Relaxed structures: PbCuF4

In PbCuF4, every Cu atom was replaced by Cr, Co or Cd. Each began in the structure of PbCuF4, and the atoms and the lattice relaxed within its symmetry.

PbCuF4 (C2/m), spin-polarized, relaxed in optPBE-vdW (VASP):
{"group": "C2/m", "cell": {"a": 6.151, "b": 5.831, "c": 5.481, "beta": 103.52}, "sites": [["Cu", "2d", 0, 0.5, 0.5], ["F", "8j", 0.1604, 0.2732, 0.7281], ["Pb", "2a", 0, 0, 0]]}

PbCrF4 (C2/m), spin-polarized, unstable to distortion according to a learned potential, relaxed in PBEsol (VASP) (doubtful: two programs disagree under PBEsol):
{"group": "C2/m", "cell": {"a": 5.996, "b": 5.802, "c": 5.478, "beta": 102.43}, "sites": [["Cr", "2d", 0, 0.5, 0.5], ["F", "8j", 0.1655, 0.272, 0.7315], ["Pb", "2a", 0, 0, 0]]}

PbCrF4 (C2/m), spin-polarized, unstable to distortion according to a learned potential, relaxed in optPBE-vdW (VASP):
{"group": "C2/m", "cell": {"a": 6.094, "b": 5.887, "c": 5.555, "beta": 102.04}, "sites": [["Cr", "2d", 0, 0.5, 0.5], ["F", "8j", 0.1655, 0.2716, 0.7301], ["Pb", "2a", 0, 0, 0]]}

PbCoF4 (C2/m), spin-polarized, unstable to distortion according to a learned potential, relaxed in PBEsol (VASP) (doubtful: two programs disagree under PBEsol):
{"group": "C2/m", "cell": {"a": 5.877, "b": 5.697, "c": 5.476, "beta": 101.79}, "sites": [["Co", "2d", 0, 0.5, 0.5], ["F", "8j", 0.1724, 0.2684, 0.7258], ["Pb", "2a", 0, 0, 0]]}

PbCoF4 (C2/m), spin-polarized, unstable to distortion according to a learned potential, relaxed in optPBE-vdW (VASP):
{"group": "C2/m", "cell": {"a": 5.981, "b": 5.785, "c": 5.57, "beta": 101.59}, "sites": [["Co", "2d", 0, 0.5, 0.5], ["F", "8j", 0.1723, 0.2677, 0.7255], ["Pb", "2a", 0, 0, 0]]}

PbCdF4 (P4/mmm), unstable to distortion according to a learned potential, relaxed in r2SCAN (VASP):
{"group": "P4/mmm", "cell": {"a": 3.96, "c": 5.759}, "sites": [["Cd", "1d", 0.5, 0.5, 0.5], ["F", "4i", 0, 0.5, 0.2706], ["Pb", "1a", 0, 0, 0]]}

PbCdF4 (started in P4/mmm), unstable to distortion according to a learned potential, relaxed in optPBE-vdW (VASP):
{"group": "C2/m", "cell": {"a": 5.693, "b": 5.693, "c": 5.829, "beta": 90.02}, "sites": [["Cd", "2d", 0, 0.5, 0.5], ["F", "8j", 0.2499, 0.25, 0.731], ["Pb", "2a", 0, 0, 0]]}

PbCdF4 (C2/m), held on the lattice of PbCuF4, relaxed in r2SCAN (VASP):
{"group": "C2/m", "cell": {"a": 6.02, "b": 5.751, "c": 5.412, "beta": 103.29}, "sites": [["Cd", "2d", 0, 0.5, 0.5], ["F", "8j", 0.2196, 0.2362, 0.7335], ["Pb", "2a", 0, 0, 0]]}

PbCdF4 (C2/m), held on the lattice of PbCuF4, relaxed in PBEsol (VASP):
{"group": "C2/m", "cell": {"a": 6.045, "b": 5.743, "c": 5.408, "beta": 103.94}, "sites": [["Cd", "2d", 0, 0.5, 0.5], ["F", "8j", 0.2172, 0.2368, 0.7349], ["Pb", "2a", 0, 0, 0]]}

PbCdF4 (C2/m), held on the lattice of PbCuF4, relaxed in optPBE-vdW (VASP):
{"group": "C2/m", "cell": {"a": 6.151, "b": 5.831, "c": 5.481, "beta": 103.51}, "sites": [["Cd", "2d", 0, 0.5, 0.5], ["F", "8j", 0.2163, 0.2383, 0.7352], ["Pb", "2a", 0, 0, 0]]}
